Relaxed structures: Zr4Co

In Zr4Co, every Zr atom was replaced by Ti, Nb, Hf or Ta. Each began in the structure of Zr4Co, and the atoms and the lattice relaxed within its symmetry.

Zr4Co (Ibam), relaxed in PBEsol (VASP):
{"group": "Ibam", "cell": {"a": 6.002, "b": 12.641, "c": 5.218}, "sites": [["Co", "4a", 0, 0, 0.25], ["Zr", "8j", 0.1487, 0.1789, 0], ["Zr", "8j", 0.1647, 0.4214, 0]]}

Ti4Co (Ibam), unstable to distortion according to a learned potential, relaxed in PBEsol (VASP):
{"group": "Ibam", "cell": {"a": 5.261, "b": 11.964, "c": 4.868}, "sites": [["Co", "4a", 0, 0, 0.25], ["Ti", "8j", 0.1454, 0.1852, 0.5], ["Ti", "8j", 0.1571, 0.4167, 0.5]]}

Nb4Co (Ibam), unstable to distortion according to a learned potential, relaxed in PBEsol (VASP):
{"group": "Ibam", "cell": {"a": 5.906, "b": 11.418, "c": 4.85}, "sites": [["Co", "4a", 0, 0, 0.25], ["Nb", "8j", 0.1419, 0.1815, 0], ["Nb", "8j", 0.1491, 0.416, 0]]}

Hf4Co (Ibam), relaxed in PBEsol (VASP):
{"group": "Ibam", "cell": {"a": 5.802, "b": 12.814, "c": 5.153}, "sites": [["Co", "4a", 0, 0, 0.25], ["Hf", "8j", 0.1492, 0.1819, 0], ["Hf", "8j", 0.1683, 0.4204, 0]]}

Ta4Co (Ibam), unstable to distortion according to a learned potential, relaxed in PBEsol (VASP):
{"group": "Ibam", "cell": {"a": 5.877, "b": 11.648, "c": 4.82}, "sites": [["Co", "4a", 0, 0, 0.25], ["Ta", "8j", 0.1421, 0.1792, 0.5], ["Ta", "8j", 0.1515, 0.4167, 0.5]]}

Nb4Co (Ibam), held on the lattice of Zr4Co, relaxed in r2SCAN (VASP):
{"group": "Ibam", "cell": {"a": 5.964, "b": 13.015, "c": 5.313}, "sites": [["Co", "4a", 0, 0, 0.25], ["Nb", "8j", 0.1403, 0.1639, 0.5], ["Nb", "8j", 0.1491, 0.4211, 0.5]]}

Nb4Co (Ibam), held on the lattice of Zr4Co, relaxed in PBEsol (VASP):
{"group": "Ibam", "cell": {"a": 6.002, "b": 12.641, "c": 5.218}, "sites": [["Co", "4a", 0, 0, 0.25], ["Nb", "8j", 0.1381, 0.1692, 0.5], ["Nb", "8j", 0.1509, 0.4197, 0.5]]}
